Computed properties of LaAg3Al (Cm)

LaAg3Al was built from LaAg3Ga (Cm) by replacing Ga by Al.

The DFT code relaxed the cell in PBEsol, with the DFT code's soft PAW datasets, plane waves to 420 eV, Gaussian smearing of 0.1 eV. A copy was also relaxed with the hybrid HSE06.

Computing times, on virtual CPUs of a shared AMD EPYC server
Method | k-points | One run
PBEsol | 9×9×10 | 97 s on 1 CPU
r2SCAN+SOC | 9×9×10 | 3.3 min on 2 CPUs
HSE06 | 7×7×8 | 3.4 min on 6 CPUs
One run is the wall time to compute the 5-atom cell from scratch, at fixed geometry with those k-points, plus any analysis of its bands, orbitals and charges, which differs between methods.

The plasma energy is the unscreened one, from the bands' slopes on the Fermi surface, which was sampled on a fine grid of its own, and not on the k-mesh. It is not the plasmon's energy, which is shifted by transitions between bands. Among metals that have been measured, Drude fits to optical data mostly come within 10% of such values for simple and noble metals. They are up to about 40% lower for transition metals and their compounds, and lower still for strongly correlated ones. The mean over directions is a root mean square. The product ρλ of resistivity and mean free path follows from the Fermi surface alone, which was sampled on a fine grid of its own, and not on the k-mesh. It assumes one mean free path λ for all electrons, and gives neither ρ nor λ by itself. The smaller it is, the less resistivity a thin film's or wire's surfaces add. As a guide to real films it is rough: among metals that have been measured, fits to resistivity against thickness match it for some, and are larger for most, at times tenfold. The mean over directions is a harmonic one. HSE06 tends to make a metal's bands too wide and its moments too large, so a GGA is often nearer to measurement.

{"space_group": "Cm (No. 8)", "abc_angstrom": [7.708, 6.503, 5.06], "angles": [90, 125.26, 90], "sites": [["Al", "2a", 0.3002, 0, 0.759], ["Ag", "2a", 0.683, 0, 0.2092], ["Ag", "4b", 0.0047, 0.2946, 0.5131], ["La", "2a", 0.9923, 0, 0.9936]]}

Property | PBEsol | HSE06
Formation energy (eV/atom) | −0.245 | −0.262
Volume per atom (Å³) | 20.71 | 21.81
Drude plasma energy (mean over directions), in eV | 4.17 | n/a
Resistivity times mean free path, ρλ (mean over directions), in 10⁻¹⁶ Ω m² | 15.9 | n/a

It has no band gap in PBEsol. It has none in HSE06 either. The machine-learned potential PET-OMat-S has no result, as it relaxes the crystal to another structure.

At 0 K, PBEsol finds an imaginary vibration in a supercell of 40 atoms, which may only come from too few k-points.